Relaxed structures: Fe3Ga

In Fe3Ga, a fraction x of the Ga atoms was replaced by Al. Every composition used one cell of 12 atoms with 3 of these sites, and the atoms and the lattice relaxed.

Fe3Ga (I4/mmm), spin-polarized, relaxed in PBEsol:
{"group": "I4/mmm", "cell": {"a": 4.005, "c": 5.67}, "sites": [["Fe", "2a", 0, 0, 0], ["Fe", "4d", 0, 0.5, 0.25], ["Ga", "2b", 0, 0, 0.5]]}

Fe3Al (Immm), spin-polarized, relaxed in PBEsol:
{"group": "Immm", "cell": {"a": 4.001, "b": 4.002, "c": 5.666}, "sites": [["Al", "2c", 0, 0, 0.5], ["Fe", "2a", 0, 0, 0], ["Fe", "4j", 0, 0.5, 0.25]]}
